Relaxed structures: AuZn

Hydrostatic pressure was applied to AuZn. The atoms and the lattice relaxed at each pressure.

AuZn (Pm-3m), at 5 GPa, relaxed in LDA (GPAW):
{"group": "Pm-3m", "cell": {"a": 3.071}, "sites": [["Au", "1a", 0, 0, 0], ["Zn", "1b", 0.5, 0.5, 0.5]]}

AuZn (Pm-3m), at 5 GPa, relaxed in r2SCAN (GPAW):
{"group": "Pm-3m", "cell": {"a": 3.122}, "sites": [["Au", "1a", 0, 0, 0], ["Zn", "1b", 0.5, 0.5, 0.5]]}

AuZn (Pm-3m), at 10 GPa, relaxed in LDA (GPAW):
{"group": "Pm-3m", "cell": {"a": 3.046}, "sites": [["Au", "1a", 0, 0, 0], ["Zn", "1b", 0.5, 0.5, 0.5]]}

AuZn (Pm-3m), at 10 GPa, relaxed in r2SCAN (GPAW):
{"group": "Pm-3m", "cell": {"a": 3.093}, "sites": [["Au", "1a", 0, 0, 0], ["Zn", "1b", 0.5, 0.5, 0.5]]}

AuZn (Pm-3m), at 15 GPa, relaxed in LDA (GPAW):
{"group": "Pm-3m", "cell": {"a": 3.023}, "sites": [["Au", "1a", 0, 0, 0], ["Zn", "1b", 0.5, 0.5, 0.5]]}

AuZn (Pm-3m), at 15 GPa, relaxed in r2SCAN (GPAW):
{"group": "Pm-3m", "cell": {"a": 3.067}, "sites": [["Au", "1a", 0, 0, 0], ["Zn", "1b", 0.5, 0.5, 0.5]]}
